Mg3ScAg4 (P4/mmm)

The starting structure is a calculated one from the Alexandria database (agm005942105).

Structure relaxed by r2SCAN in a DFT program. Relaxed separately: the hybrid HSE06 and PBEsol.

Computing times, on virtual CPUs of a shared AMD EPYC server
Method | k-points | One run
r2SCAN | 8×8×6 | 53 s on 1 CPU
PBEsol | 8×8×6 | 38 s on 1 CPU
r2SCAN+D3(BJ)-ATM | 8×8×6 | 37 s on 1 CPU
HSE06 | 7×7×5 | 49 s on 6 CPUs
One run is the wall time to compute the 8-atom cell from scratch, at fixed geometry with those k-points, plus any analysis of its bands, orbitals and charges, which differs between methods.

The resistivity is only the part that phonons cause in a perfect, ordered crystal, by the Boltzmann equation with harmonic phonons and no thermal expansion. In tests, half of 74 compounds measured 1.1 to 2 times r2SCAN's value, or 1.2 to 2.1 times PBEsol's, in part from their defects. A quarter measured more, carbides often several times as much, and a few about a third less than was computed. The mean over directions is the inverse of the mean conductivity, and is near a polycrystal's value. HSE06 tends to make a metal's bands too wide and its moments too large, so a GGA is often nearer to measurement.

Property | r2SCAN | HSE06 | PBEsol
Formation energy (eV/atom) | −0.222 | −0.234 | −0.258
Volume per atom (Å³) | 18.58 | 18.95 | 18.17
Resistivity from phonons at 300 K (mean over directions), in μΩ cm | 11.0 | n/a | 11.4
Bulk modulus (GPa) | n/a | 68 | 76

It has no band gap in r2SCAN. It has none in HSE06 either.

At 0 K, r2SCAN finds no imaginary vibration in a supercell of 144 atoms.

The crystal is tetragonal (P4/mmm). Its primitive cell in JSON:
{"lattice_angstrom": [[4.7203, 0.0, 0.0], [0.0, 4.7203, 0.0], [0.0, 0.0, 6.6712]], "species": ["Mg", "Mg", "Mg", "Sc", "Ag", "Ag", "Ag", "Ag"], "fractional": [[0.0, 0.0, 0.5], [0.5, 0.5, 0.0], [0.5, 0.5, 0.5], [0.0, 0.0, 0.0], [0.0, 0.5, 0.2538], [0.0, 0.5, 0.7462], [0.5, 0.0, 0.2538], [0.5, 0.0, 0.7462]]}